Relaxed structures: GeSi2C2Sn

In GeSi2C2Sn, every Ge atom was replaced by Hf or Pb. Each began in the structure of GeSi2C2Sn, and the atoms and the lattice relaxed within its symmetry.

GeSi2C2Sn (Imm2), relaxed in PBE (SIESTA):
{"group": "Imm2", "cell": {"a": 3.151, "b": 11.652, "c": 5.054}, "sites": [["C", "4d", 0, 0.2012, 0.9861], ["Ge", "2b", 0, 0.5, 0.0937], ["Si", "4d", 0, 0.3005, 0.2782], ["Sn", "2a", 0, 0, 0.1278]]}

HfSi2C2Sn (Imm2), relaxed in PBEsol (VASP):
{"group": "Imm2", "cell": {"a": 3.112, "b": 10.862, "c": 5.205}, "sites": [["C", "4d", 0, 0.2854, 0.9959], ["Hf", "2b", 0, 0.5, 0.0392], ["Si", "4d", 0, 0.2739, 0.349], ["Sn", "2a", 0, 0, 0.021]]}

HfSi2C2Sn (Imm2), relaxed in PBE (SIESTA):
{"group": "Imm2", "cell": {"a": 3.145, "b": 11.027, "c": 5.27}, "sites": [["C", "4d", 0, 0.2863, 0.004], ["Hf", "2b", 0, 0.5, 0.9611], ["Si", "4d", 0, 0.2739, 0.6508], ["Sn", "2a", 0, 0, 0.9793]]}

PbSi2C2Sn (Imm2), unstable to distortion according to a learned potential, relaxed in r2SCAN (VASP):
{"group": "Imm2", "cell": {"a": 3.163, "b": 12.104, "c": 5.453}, "sites": [["C", "4d", 0, 0.2587, 0.0296], ["Pb", "2b", 0, 0.5, 0.981], ["Si", "4d", 0, 0.2696, 0.3673], ["Sn", "2a", 0, 0, 0.9753]]}

PbSi2C2Sn (Imm2), unstable to distortion according to a learned potential, relaxed in PBEsol (VASP):
{"group": "Imm2", "cell": {"a": 3.167, "b": 11.782, "c": 5.456}, "sites": [["C", "4d", 0, 0.2587, 0.0278], ["Pb", "2b", 0, 0.5, 0.9833], ["Si", "4d", 0, 0.271, 0.3657], ["Sn", "2a", 0, 0, 0.9797]]}

PbSi2C2Sn (Imm2), unstable to distortion according to a learned potential, relaxed in PBE (SIESTA):
{"group": "Imm2", "cell": {"a": 3.202, "b": 12.105, "c": 5.525}, "sites": [["C", "4d", 0, 0.2599, 0.0293], ["Pb", "2b", 0, 0.5, 0.9795], ["Si", "4d", 0, 0.2711, 0.3677], ["Sn", "2a", 0, 0, 0.9764]]}

HfSi2C2Sn (Imm2), held on the lattice of GeSi2C2Sn, relaxed in r2SCAN (VASP):
{"group": "Imm2", "cell": {"a": 3.114, "b": 11.478, "c": 4.973}, "sites": [["C", "4d", 0, 0.2894, 0.9925], ["Hf", "2b", 0, 0.5, 0.0342], ["Si", "4d", 0, 0.2714, 0.3545], ["Sn", "2a", 0, 0, 0.0218]]}

HfSi2C2Sn (Imm2), held on the lattice of GeSi2C2Sn, relaxed in PBEsol (VASP):
{"group": "Imm2", "cell": {"a": 3.108, "b": 11.432, "c": 4.98}, "sites": [["C", "4d", 0, 0.291, 0.9905], ["Hf", "2b", 0, 0.5, 0.0363], ["Si", "4d", 0, 0.2718, 0.3538], ["Sn", "2a", 0, 0, 0.0251]]}

HfSi2C2Sn (Imm2), held on the lattice of GeSi2C2Sn, relaxed in PBE (SIESTA):
{"group": "Imm2", "cell": {"a": 3.151, "b": 11.653, "c": 5.054}, "sites": [["C", "4d", 0, 0.2914, 0.9918], ["Hf", "2b", 0, 0.5, 0.035], ["Si", "4d", 0, 0.2709, 0.354], ["Sn", "2a", 0, 0, 0.0234]]}
